Ta3Nb2Si2C3 (Imm2)

Ta3Nb2Si2C3 was built from Ta3Nb2C5 (Immm; itself made from TaC by substitution) by replacing 40% of the C by Si in an ordered pattern.

Method
The geometry is from PBEsol (VASP, 520 eV cutoff) under symmetry constraints. Values from the machine-learned potential PET-MAD-S 1.6 follow a separate relaxation.

Computing times, on virtual CPUs of a shared server
Method | k-points | One run
PBEsol (VASP) | 9×9×9 | 3 min on 4 CPUs
r2SCAN (VASP) | 9×9×9 | 4.2 min on 8 CPUs
PET-MAD-S 1.6 | n/a | under 1 s on 1 CPU
One run is the wall time to compute the 10-atom cell from scratch, at fixed geometry with those k-points, plus any analysis of its bands, orbitals and charges, which differs between methods.

A machine-learned potential finds that this structure, once disturbed, distorts and gains at least 215 meV per atom. The density of states is a broadened average over interpolated bands, and can be 20% or more from the value at the Fermi level itself. The formation energy's elemental references include diamond-cubic C.

Structure
The crystal is orthorhombic (Imm2). Its primitive cell in fractional coordinates:
a, b, c = 3.225, 4.839, 8.954 Å; α, β, γ = 105.68°, 100.37°, 90°
C 0.9 0.4 0.8001
C 0.7079 0.2079 0.4158
C 0.0924 0.5924 0.1849
Si 0.2914 0.7914 0.5829
Si 0.5085 0.0085 0.0169
Nb 0.1221 0.1221 0.2441
Nb 0.9 0.9 0.8
Ta 0.4939 0.4939 0.9878
Ta 0.3065 0.3065 0.6129
Ta 0.6773 0.6773 0.3545

Properties
Property | PBEsol | PET-MAD-S 1.6
Formation energy (eV/atom) | −0.161 | −0.263
Volume per atom (Å³) | 13.22 | 13.33
Density of states within 0.4 eV of E_F (states/eV per atom) | 0.49 | n/a

It has no band gap in PBEsol, and the states at the Fermi level are mainly Ta d and Nb d.

Stability
At 0 K, PET-MAD-S 1.6 finds it unstable, with imaginary vibration at the zone centre (down to 74i cm⁻¹).